Computed properties of Pb4Sn4SeTe7 (R3m)

The starting structure is that of PbTe (Fm-3m), with 1/2 of the Pb replaced by Sn and 1/8 of the Te replaced by Se in one ordered arrangement.

How was it computed?
The geometry is from r2SCAN (VASP, 450 eV cutoff) under symmetry constraints. Single-point runs followed with the hybrid HSE06 (VASP). Values from PBEsol (VASP) follow a separate relaxation.

Computing times, on virtual CPUs of a shared Intel Xeon server
Method | k-points | One run
r2SCAN (VASP) | 6×6×6 | 4.5 min on 16 CPUs
PBEsol (VASP) | 6×6×6 | 2.7 min on 12 CPUs
rSCAN (VASP) | 6×6×6 | 21 min on 4 CPUs
mTASK (VASP) | 6×6×6 | 14 min on 12 CPUs
HSE06 (VASP) | 4×4×4 | 69 min on 16 CPUs
One run is the wall time to compute the 16-atom cell from scratch, at fixed geometry with those k-points, plus any analysis of its bands, orbitals and charges, which differs between methods.

Spin-orbit coupling is left out of the properties listed below, though the crystal holds Pb and Te.

What does the calculation predict?
Property | r2SCAN | HSE06 | PBEsol
Band gap (eV) | 0.51 | 0.62 | 0.16
Formation energy (eV/atom) | −0.404 | n/a | −0.350
Volume per atom (Å³) | 32.89 | n/a | 31.62

In r2SCAN the gap is nearly direct; the valence edge is mainly Te p and Sn s; the conduction edge is mainly Pb p and Sn p. mTASK in the program VASP disagrees on the band gap, giving 0.98 eV.

What is known of its stability?
At 0 K, the machine-learned potential MACE-MPA-0 finds no imaginary vibration in a supercell of 64 atoms.

Where are the atoms?
The crystal is trigonal, R3m (No. 160, hexagonal axes), with a = 4.531 Å, c = 88.810 Å. Its sites are Se 3a (0, 0, 0.6256); Sn 3a (0, 0, 0.5636), 3a (0, 0, 0.8123), 3a (0, 0, 0.0611), 3a (0, 0, 0.6866); Te 3a (0, 0, 0.9999), 3a (0, 0, 0.2511), 3a (0, 0, 0.8768), 3a (0, 0, 0.4999), 3a (0, 0, 0.1256), 3a (0, 0, 0.7486), 3a (0, 0, 0.3743); Pb 3a (0, 0, 0.3108), 3a (0, 0, 0.9393), 3a (0, 0, 0.1879), 3a (0, 0, 0.4367).